Relaxed structures: Co2MnSi

Shear strain was applied to Co2MnSi between [110] and [001]. The strain is the decrease of the right angle between them, in hundredths of a radian. Indices refer to the conventional cell of the ordered crystal (Fm-3m). Only the atoms relaxed in the strained cells.

Co2MnSi (Fm-3m), +2.25% shear strain between [110] and [001], spin-polarized, relaxed in PBEsol (VASP):
{"group": "C2/m", "cell": {"a": 6.737, "b": 3.931, "c": 3.932, "beta": 124.4}, "sites": [["Co", "4i", 0.25, 0, 0.7485], ["Mn", "2a", 0, 0, 0], ["Si", "2d", 0, 0.5, 0.5]]}

Co2MnSi (Fm-3m), +4.5% shear strain between [110] and [001], spin-polarized, relaxed in PBEsol (VASP):
{"group": "C2/m", "cell": {"a": 6.665, "b": 3.931, "c": 3.932, "beta": 123.54}, "sites": [["Co", "4i", 0.2499, 0, 0.747], ["Mn", "2a", 0, 0, 0], ["Si", "2d", 0, 0.5, 0.5]]}

Co2MnSi (Fm-3m), +6.75% shear strain between [110] and [001], spin-polarized, relaxed in PBEsol (VASP):
{"group": "C2/m", "cell": {"a": 6.593, "b": 3.931, "c": 3.934, "beta": 122.67}, "sites": [["Co", "4i", 0.2499, 0, 0.7455], ["Mn", "2a", 0, 0, 0], ["Si", "2d", 0, 0.5, 0.5]]}
